Computed properties of TaSn4S9Se (P3m1)

TaSn4S9Se was modelled from VSn4S9Se (P3m1; itself made from SnS2 by substitution) by replacing V by Ta.

Method
PBE+D3(BJ): plane-wave DFT (VASP), gave the structure
LDA: plane-wave DFT (GPAW), relaxed for itself

Computing times, on virtual CPUs of a shared server
Method | k-points | One run
PBE+D3(BJ) (VASP) | 11×11×1 | not given
LDA (GPAW) | 11×11×1 | 2.1 min on 8 CPUs
r2SCAN (VASP) | 11×11×1 | not given
One run is the wall time to compute the 15-atom cell from scratch, at fixed geometry with those k-points, plus any analysis of its bands, orbitals and charges, which differs between methods.

The density of states is a broadened average over interpolated bands, and can be 20% or more from the value at the Fermi level itself. The formation energy's elemental references include the S8 molecule.

Structure
The crystal is trigonal (P3m1). Its primitive cell in POSCAR format:
TaSn4S9Se
1.0
-1.8064 -3.1287 0
3.6127 0 0
0 0 29.1458
S Ta Se Sn
9 1 1 4
Direct
0.6667 0.3333 0.0501
0 0 0.1492
0.6667 0.3333 0.2519
0 0 0.3505
0.6667 0.3333 0.4534
0.6667 0.3333 0.652
0 0 0.7458
0.6667 0.3333 0.8486
0 0 0.9473
0.3333 0.6667 0.6041
0 0 0.5488
0.3333 0.6667 0.9987
0.3333 0.6667 0.2005
0.3333 0.6667 0.4018
0.3333 0.6667 0.7972

Properties
Property | Method and value
Formation energy (eV/atom) | PBE+D3(BJ) gives −0.597, LDA gives −0.605
Volume per atom (Å³) | PBE+D3(BJ) gives 21.96, LDA gives 21.11
Density of states within 0.4 eV of E_F (states/eV per atom) | PBE+D3(BJ) gives 0.15, LDA gives 0.14

It has no band gap in PBE+D3(BJ), and the states at the Fermi level are mainly Ta d.